Relaxed structures: Ta3NbO10

A uniaxial stress strained Ta3NbO10 along [100]. Positive strain is tensile. Indices refer to the conventional cell of the ordered crystal (Amm2). On the tetragonal axes of the simpler crystal in which Nb and Ta aren't told apart, [100] is of the type <110>. The atoms and the rest of the lattice relaxed, so that the only stress is the imposed one.

Ta3NbO10 (Amm2), +0.5% uniaxial strain along [100], relaxed in PBEsol:
{"group": "Amm2", "cell": {"a": 7.178, "b": 7.142, "c": 9.45}, "sites": [["Nb", "2b", 0.5, 0, 0.7008], ["O", "2a", 0, 0, 0.9999], ["O", "2b", 0.5, 0, 0.4996], ["O", "4c", 0.2226, 0, 0.6967], ["O", "4c", 0.2771, 0, 0.1975], ["O", "4d", 0, 0.2225, 0.3035], ["O", "4e", 0.5, 0.2216, 0.8031], ["Ta", "2a", 0, 0, 0.2006], ["Ta", "2a", 0, 0, 0.7985], ["Ta", "2b", 0.5, 0, 0.2989]]}

Ta3NbO10 (Amm2), +1% uniaxial strain along [100], relaxed in PBEsol:
{"group": "Amm2", "cell": {"a": 7.214, "b": 7.15, "c": 9.431}, "sites": [["Nb", "2b", 0.5, 0, 0.7008], ["O", "2a", 0, 0, 0.9997], ["O", "2b", 0.5, 0, 0.4993], ["O", "4c", 0.2233, 0, 0.6976], ["O", "4c", 0.2764, 0, 0.1984], ["O", "4d", 0, 0.2228, 0.303], ["O", "4e", 0.5, 0.2219, 0.8026], ["Ta", "2a", 0, 0, 0.2007], ["Ta", "2a", 0, 0, 0.798], ["Ta", "2b", 0.5, 0, 0.2983]]}

Ta3NbO10 (Amm2), +1.5% uniaxial strain along [100], relaxed in PBEsol:
{"group": "Amm2", "cell": {"a": 7.25, "b": 7.157, "c": 9.41}, "sites": [["Nb", "2b", 0.5, 0, 0.7009], ["O", "2a", 0, 0, 0.9994], ["O", "2b", 0.5, 0, 0.499], ["O", "4c", 0.2239, 0, 0.6985], ["O", "4c", 0.2757, 0, 0.1993], ["O", "4d", 0, 0.2231, 0.3025], ["O", "4e", 0.5, 0.2223, 0.802], ["Ta", "2a", 0, 0, 0.2009], ["Ta", "2a", 0, 0, 0.7974], ["Ta", "2b", 0.5, 0, 0.2976]]}

Ta3NbO10 (Amm2), +1.5% uniaxial strain along [100], other dimensions held, relaxed in PBEsol:
{"group": "Amm2", "cell": {"a": 7.25, "b": 7.135, "c": 9.468}, "sites": [["Nb", "2b", 0.5, 0, 0.6998], ["O", "2a", 0, 0, 0.9993], ["O", "2b", 0.5, 0, 0.4987], ["O", "4c", 0.2237, 0, 0.6991], ["O", "4c", 0.2759, 0, 0.1999], ["O", "4d", 0, 0.2226, 0.3023], ["O", "4e", 0.5, 0.2217, 0.8017], ["Ta", "2a", 0, 0, 0.1999], ["Ta", "2a", 0, 0, 0.7981], ["Ta", "2b", 0.5, 0, 0.2982]]}
